Orthorhombic TaNb7Ru from first principles

TaNb7Ru was derived from Ta8Ru (I4/mmm) by replacing 87.5% of the Ta by Nb in an ordered pattern.

How was it computed?
r2SCAN: meta-GGA DFT (VASP), gave the structure
PBEsol: plane-wave DFT (VASP), relaxed for itself
PET-OMat-S: machine-learned potential, relaxed for itself

Computing times, on virtual CPUs of a shared Intel Xeon server
Method | k-points | One run
r2SCAN (VASP) | 10×10×10 | not given
r2SCAN (GPAW) | 10×10×10 | 23 min on 8 CPUs
PBEsol (VASP) | 10×10×10 | not given
PET-OMat-S | n/a | under 1 s on 1 CPU
One run is the wall time to compute the 9-atom cell from scratch, at fixed geometry with those k-points, plus any analysis of its bands, orbitals and charges, which differs between methods.

The density of states is a broadened average over interpolated bands, and can be 20% or more from the value at the Fermi level itself.

What does the calculation predict?
Method | Formation energy (eV/atom) | Volume per atom (Å³) | Bulk modulus (GPa) | Density of states within 0.4 eV of E_F (states/eV per atom)
r2SCAN | −0.128 | 17.40 | n/a | 0.97
PBEsol | −0.112 | 16.94 | n/a | 0.97
PET-OMat-S | −0.105 | 17.74 | 189 | n/a

It has no band gap in r2SCAN, and the states at the Fermi level are mainly Nb d.

What is known of its stability?
At 0 K, PET-OMat-S finds no imaginary vibration in a supercell of 36 atoms. Its r2SCAN energy of mixing from Ta8Ru and Nb8Ru in the I4/mmm structure is +6 meV/atom.

Where are the atoms?
The crystal is orthorhombic (Imm2). Its primitive cell in extended XYZ format, in Å:
9
Lattice="0 -3.2703 0 -4.9006 -1.6352 4.8847 -4.9006 1.6352 -4.8847" pbc="T T T"
Ru -0.002 0 0
Nb -6.487 -3.27 3.292
Nb -3.304 0 -3.287
Nb -6.487 0 -3.292
Nb -3.304 -3.27 3.287
Nb -4.906 -1.635 -1.656
Nb -4.906 -1.635 1.656
Nb -6.559 0 0
Ta -3.251 0 0